Relaxed structures: Zr2NbPt9

One point defect at a time was put into Zr2NbPt9: Pt vacancy (site 3 of 4); Nb-on-Pt antisite (site 4 of 4); C interstitial. The perfect cell has 24 atoms. Its lattice was held, and the atoms relaxed.

A neutral Pt vacancy (site 3 of 4) in Zr2NbPt9 (P4/mmm), 24-atom cell, relaxed in r2SCAN:
{"group": "I4mm", "cell": {"a": 5.658, "c": 24.101}, "sites": [["Nb", "4b", 0, 0.5, 0.0012], ["Pt", "2a", 0, 0, 0.0014], ["Pt", "2a", 0, 0, 0.333], ["Pt", "2a", 0, 0, 0.4985], ["Pt", "2a", 0, 0, 0.6661], ["Pt", "2a", 0, 0, 0.8358], ["Pt", "8c", 0.249, 0.249, 0.5821], ["Pt", "8c", 0.2496, 0.2496, 0.249], ["Pt", "8c", 0.2497, 0.2497, 0.4186], ["Zr", "4b", 0, 0.5, 0.1666], ["Zr", "4b", 0, 0.5, 0.3324]]}

A neutral Pt vacancy (site 3 of 4) in Zr2NbPt9 (P4/mmm), 24-atom cell, relaxed in PBEsol:
{"group": "I4mm", "cell": {"a": 5.626, "c": 23.943}, "sites": [["Nb", "4b", 0, 0.5, 0.0011], ["Pt", "2a", 0, 0, 0.0012], ["Pt", "2a", 0, 0, 0.3331], ["Pt", "2a", 0, 0, 0.4987], ["Pt", "2a", 0, 0, 0.6661], ["Pt", "2a", 0, 0, 0.8355], ["Pt", "8c", 0.2491, 0.2491, 0.5822], ["Pt", "8c", 0.2495, 0.2495, 0.2491], ["Pt", "8c", 0.2498, 0.2498, 0.4185], ["Zr", "4b", 0, 0.5, 0.1666], ["Zr", "4b", 0, 0.5, 0.3324]]}

A neutral Pt vacancy (site 3 of 4) in Zr2NbPt9 (P4/mmm), 24-atom cell, relaxed in r2SCAN+rVV10:
{"group": "I4mm", "cell": {"a": 5.641, "c": 24.02}, "sites": [["Nb", "4b", 0, 0.5, 0.0011], ["Pt", "2a", 0, 0, 0.0014], ["Pt", "2a", 0, 0, 0.3331], ["Pt", "2a", 0, 0, 0.4986], ["Pt", "2a", 0, 0, 0.6661], ["Pt", "2a", 0, 0, 0.8356], ["Pt", "8c", 0.2493, 0.2493, 0.5822], ["Pt", "8c", 0.2494, 0.2494, 0.249], ["Pt", "8c", 0.2497, 0.2497, 0.4186], ["Zr", "4b", 0, 0.5, 0.1666], ["Zr", "4b", 0, 0.5, 0.3324]]}

A neutral Nb-on-Pt antisite (site 4 of 4) in Zr2NbPt9 (P4/mmm), 24-atom cell, relaxed in r2SCAN:
24
Lattice="-4.0011 4.0011 0 -4.0011 -4.0011 0 0 4.0011 12.0504" pbc="T T T"
Nb -4.001 -3.967 0.032
Nb -4.001 -0.034 0.032
Nb -4.001 -2.001 1.896
Pt -4.001 2.001 1.947
Pt -6.002 0 1.954
Pt -2.001 0 1.954
Zr -4.001 0.039 4.02
Pt -6.043 2.001 4.013
Pt -1.959 2.001 4.013
Zr -4.001 3.962 4.02
Pt -4.001 2.001 6.041
Pt -6.002 4.001 6.045
Pt -2.001 4.001 6.045
Pt -4.001 6.002 6.035
Zr -4.001 -0.017 8.049
Zr -4.001 4.018 8.049
Pt -5.987 2.001 8.06
Pt -2.015 2.001 8.06
Pt -4.001 6.002 10.037
Pt -4.001 2.001 10.085
Pt -6.002 4.001 10.075
Pt -2.001 4.001 10.075
Pt -5.988 6.002 12.034
Pt -2.015 6.002 12.034

A neutral Nb-on-Pt antisite (site 4 of 4) in Zr2NbPt9 (P4/mmm), 24-atom cell, relaxed in PBEsol:
24
Lattice="-3.9779 3.9779 0 -3.9779 -3.9779 0 0 3.9779 11.9713" pbc="T T T"
Nb -3.978 -3.946 0.03
Nb -3.978 -0.032 0.03
Nb -3.978 -1.989 1.895
Pt -5.967 0 1.942
Pt -1.989 0 1.942
Pt -3.978 1.989 1.938
Zr -3.978 0.029 3.992
Pt -5.997 1.989 3.986
Pt -1.958 1.989 3.986
Zr -3.978 3.949 3.992
Pt -3.978 1.989 6.001
Pt -5.967 3.978 6.003
Pt -1.989 3.978 6.003
Pt -3.978 5.967 5.993
Zr -3.978 -0.014 7.994
Pt -5.955 1.989 8.006
Pt -2.001 1.989 8.006
Zr -3.978 3.992 7.994
Pt -3.978 1.989 10.017
Pt -5.967 3.978 10.008
Pt -1.989 3.978 10.008
Pt -3.978 5.967 9.976
Pt -5.955 5.967 11.957
Pt -2 5.967 11.957

A neutral Nb-on-Pt antisite (site 4 of 4) in Zr2NbPt9 (P4/mmm), 24-atom cell, relaxed in r2SCAN+rVV10:
24
Lattice="-3.9886 3.9886 0 -3.9886 -3.9886 0 0 3.9886 12.0099" pbc="T T T"
Nb -3.989 -3.956 0.031
Nb -3.989 -0.032 0.031
Nb -3.989 -1.994 1.892
Pt -5.983 0 1.949
Pt -1.994 0 1.949
Pt -3.989 1.994 1.944
Zr -3.989 0.036 4.006
Pt -6.021 1.994 4
Pt -1.956 1.994 4
Zr -3.989 3.953 4.006
Pt -3.989 1.994 6.02
Pt -5.983 3.989 6.024
Pt -1.994 3.989 6.024
Pt -3.989 5.983 6.014
Zr -3.989 -0.016 8.022
Pt -5.969 1.994 8.032
Pt -2.008 1.994 8.032
Zr -3.989 4.004 8.022
Pt -5.983 3.989 10.041
Pt -1.994 3.989 10.041
Pt -3.989 5.983 10.004
Pt -3.989 1.994 10.05
Pt -5.968 5.983 11.993
Pt -2.01 5.983 11.993

A neutral C interstitial in Zr2NbPt9 (P4/mmm), 24-atom cell, relaxed in r2SCAN:
{"group": "Fmmm", "cell": {"a": 8.002, "b": 8.002, "c": 24.101}, "sites": [["C", "4b", 0, 0, 0.5], ["Nb", "8g", 0.2416, 0, 0], ["Pt", "8f", 0.25, 0.25, 0.25], ["Pt", "8h", 0, 0.2323, 0], ["Pt", "8i", 0, 0, 0.0842], ["Pt", "8i", 0, 0, 0.2505], ["Pt", "8i", 0, 0, 0.4109], ["Pt", "16j", 0.25, 0.25, 0.0823], ["Pt", "16m", 0, 0.2481, 0.1674], ["Zr", "16n", 0.249, 0, 0.1673]]}

A neutral C interstitial in Zr2NbPt9 (P4/mmm), 24-atom cell, relaxed in PBEsol:
{"group": "Fmmm", "cell": {"a": 7.956, "b": 7.956, "c": 23.943}, "sites": [["C", "4b", 0, 0, 0.5], ["Nb", "8g", 0.2406, 0, 0], ["Pt", "8f", 0.25, 0.25, 0.25], ["Pt", "8h", 0, 0.2345, 0], ["Pt", "8i", 0, 0, 0.0839], ["Pt", "8i", 0, 0, 0.2504], ["Pt", "8i", 0, 0, 0.4115], ["Pt", "16j", 0.25, 0.25, 0.0826], ["Pt", "16m", 0, 0.2484, 0.1673], ["Zr", "16n", 0.2489, 0, 0.1674]]}

A neutral C interstitial in Zr2NbPt9 (P4/mmm), 24-atom cell, relaxed in r2SCAN+rVV10:
{"group": "Fmmm", "cell": {"a": 7.977, "b": 7.977, "c": 24.02}, "sites": [["C", "4b", 0, 0, 0.5], ["Nb", "8g", 0.2412, 0, 0], ["Pt", "8f", 0.25, 0.25, 0.25], ["Pt", "8h", 0, 0.2326, 0], ["Pt", "8i", 0, 0, 0.0843], ["Pt", "8i", 0, 0, 0.2505], ["Pt", "8i", 0, 0, 0.411], ["Pt", "16j", 0.25, 0.25, 0.0823], ["Pt", "16m", 0, 0.2482, 0.1674], ["Zr", "16n", 0.2489, 0, 0.1673]]}
